Computed properties of MgZn2Se3 (P-3m1)

This crystal was modelled from MgZn2O3 (P-3m1; itself made from ZnO by substitution) by replacing O by Se.

How was it computed?
VASP relaxed the cell in r2SCAN, with PBE PAW potentials (Mg, Zn, Se), a 520 eV cutoff, Gaussian smearing of 0.1 eV. That geometry also served for the hybrid HSE06 (VASP). A copy was also relaxed with PBEsol (VASP) and the machine-learned potential MACE-MPA-0.

Computing times, on virtual CPUs of a shared Intel Xeon server
Method | k-points | One run
r2SCAN (VASP) | 11×11×4 | not given
r2SCAN (GPAW) | 11×11×4 | 8.5 min on 8 CPUs
PBEsol (VASP) | 11×11×4 | not given
r2SCAN+D3(BJ) (VASP) | 11×11×4 | not given
HSE06 (VASP) | 6×6×2 | not given
MACE-MPA-0 | n/a | under 1 s on 1 CPU
One run is the wall time to compute the 6-atom cell from scratch, at fixed geometry with those k-points, plus any analysis of its bands, orbitals and charges, which differs between methods.

A machine-learned potential finds that this structure, once disturbed, distorts and gains at least 90 meV per atom.

Where are the atoms?
data_MgZn2Se3
_symmetry_space_group_name_H-M 'P-3m1'
_symmetry_Int_Tables_number 164
_cell_length_a 3.8
_cell_length_b 3.8
_cell_length_c 9.297
_cell_angle_alpha 90
_cell_angle_beta 90
_cell_angle_gamma 120
loop_
_atom_site_label
_atom_site_fract_x
_atom_site_fract_y
_atom_site_fract_z
Se1 0.6667 0.3333 0.173
Se2 0 0 0.5
Mg1 0 0 0
Zn1 0.3333 0.6667 0.3348

Mg has 6 Se at 2.72 Å; Zn has 6 Se at 2.66 to 2.68 Å.

What does the calculation predict?
Property | r2SCAN | HSE06 | PBEsol | MACE-MPA-0
Band gap (eV) | 0.25 | 0.64 | 0.00 | n/a
Formation energy (eV/atom) | −0.824 | n/a | −0.675 | −0.689
Volume per atom (Å³) | 19.37 | n/a | 19.01 | 19.78
Bulk modulus (GPa) | n/a | n/a | 76 | 68
Shear modulus (GPa) | n/a | n/a | 40 | 35
Debye temperature from elasticity (K) | n/a | n/a | 331 | 311
Highest TO phonon at Γ (cm⁻¹) | n/a | n/a | 278 | 263

What is known of its stability?
At 0 K, PBEsol finds it unstable, with imaginary vibration at the zone centre (down to 46i cm⁻¹).